Relaxed structures: CaBe2CS

Biaxial strain was applied to CaBe2CS in the (0001) plane. Positive strain is tensile. Indices refer to the conventional cell of the ordered crystal (P3m1). The atoms and the rest of the lattice relaxed, so that the only stress is the imposed one.

CaBe2CS (P3m1), +1.2% biaxial strain in the (0001) plane, relaxed in PBE (VASP):
{"group": "P3m1", "cell": {"a": 3.473, "c": 6.32}, "sites": [["Be", "1a", 0, 0, 0.5681], ["Be", "1b", "1/3", "2/3", 0.3577], ["C", "1a", 0, 0, 0.2953], ["Ca", "1c", "2/3", "1/3", 0.0602], ["S", "1b", "1/3", "2/3", 0.7187]]}

CaBe2CS (P3m1), +2.4% biaxial strain in the (0001) plane, relaxed in PBE (VASP):
{"group": "P3m1", "cell": {"a": 3.514, "c": 6.29}, "sites": [["Be", "1a", 0, 0, 0.5679], ["Be", "1b", "1/3", "2/3", 0.3585], ["C", "1a", 0, 0, 0.2943], ["Ca", "1c", "2/3", "1/3", 0.0604], ["S", "1b", "1/3", "2/3", 0.7189]]}

CaBe2CS (P3m1), +3.6% biaxial strain in the (0001) plane, relaxed in PBE (VASP):
{"group": "P3m1", "cell": {"a": 3.555, "c": 6.26}, "sites": [["Be", "1a", 0, 0, 0.5675], ["Be", "1b", "1/3", "2/3", 0.3593], ["C", "1a", 0, 0, 0.2933], ["Ca", "1c", "2/3", "1/3", 0.0607], ["S", "1b", "1/3", "2/3", 0.7192]]}

CaBe2CS (P3m1), +3.6% biaxial strain in the (0001) plane, other dimensions held, relaxed in PBE (VASP):
{"group": "P3m1", "cell": {"a": 3.555, "c": 6.351}, "sites": [["Be", "1a", 0, 0, 0.5663], ["Be", "1b", "1/3", "2/3", 0.3594], ["C", "1a", 0, 0, 0.2946], ["Ca", "1c", "2/3", "1/3", 0.0626], ["S", "1b", "1/3", "2/3", 0.7172]]}
